Relaxed structures: SnTe

One point defect at a time was put into SnTe: Te-on-Sn antisite; Li interstitial. The perfect cell has 32 atoms. Its lattice was held, and the atoms relaxed.

A neutral Te-on-Sn antisite in SnTe (Fm-3m), 32-atom cell, relaxed in r2SCAN (VASP):
{"group": "Im-3m", "cell": {"a": 12.739}, "sites": [["Sn", "6b", 0, 0, 0.5], ["Sn", "24h", 0, 0.2501, 0.2501], ["Te", "2a", 0, 0, 0], ["Te", "8c", 0.25, 0.25, 0.25], ["Te", "12d", 0, 0.25, 0.5], ["Te", "12e", 0, 0, 0.2563]]}

A neutral Te-on-Sn antisite in SnTe (Fm-3m), 32-atom cell, relaxed in PBEsol (VASP):
{"group": "Im-3m", "cell": {"a": 12.57}, "sites": [["Sn", "6b", 0, 0, 0.5], ["Sn", "24h", 0, 0.2502, 0.2502], ["Te", "2a", 0, 0, 0], ["Te", "8c", 0.25, 0.25, 0.25], ["Te", "12d", 0, 0.25, 0.5], ["Te", "12e", 0, 0, 0.2544]]}

A neutral Te-on-Sn antisite in SnTe (Fm-3m), 32-atom cell, relaxed in PBE (CP2K):
{"group": "Im-3m", "cell": {"a": 12.882}, "sites": [["Sn", "6b", 0, 0, 0.5], ["Sn", "24h", 0, 0.2501, 0.2501], ["Te", "2a", 0, 0, 0], ["Te", "8c", 0.25, 0.25, 0.25], ["Te", "12d", 0, 0.25, 0.5], ["Te", "12e", 0, 0, 0.2545]]}

A neutral Li interstitial in SnTe (Fm-3m), 32-atom cell, relaxed in r2SCAN (VASP):
{"group": "I-43m", "cell": {"a": 12.739}, "sites": [["Li", "2a", 0, 0, 0], ["Sn", "8c", 0.1386, 0.1386, 0.1386], ["Sn", "24g", 0.1249, 0.1249, 0.6302], ["Te", "8c", 0.1267, 0.1267, 0.8733], ["Te", "24g", 0.1234, 0.375, 0.625]]}

A neutral Li interstitial in SnTe (Fm-3m), 32-atom cell, relaxed in PBEsol (VASP):
{"group": "I-43m", "cell": {"a": 12.57}, "sites": [["Li", "2a", 0, 0, 0], ["Sn", "8c", 0.1372, 0.1372, 0.1372], ["Sn", "24g", 0.1261, 0.1261, 0.6293], ["Te", "8c", 0.1255, 0.1255, 0.8745], ["Te", "24g", 0.1217, 0.3759, 0.6241]]}

A neutral Li interstitial in SnTe (Fm-3m), 32-atom cell, relaxed in PBE (CP2K):
{"group": "I-43m", "cell": {"a": 12.882}, "sites": [["Li", "2a", 0, 0, 0], ["Sn", "8c", 0.1382, 0.1382, 0.1382], ["Sn", "24g", 0.1242, 0.1242, 0.63], ["Te", "8c", 0.1255, 0.1255, 0.8745], ["Te", "24g", 0.1224, 0.3747, 0.6253]]}
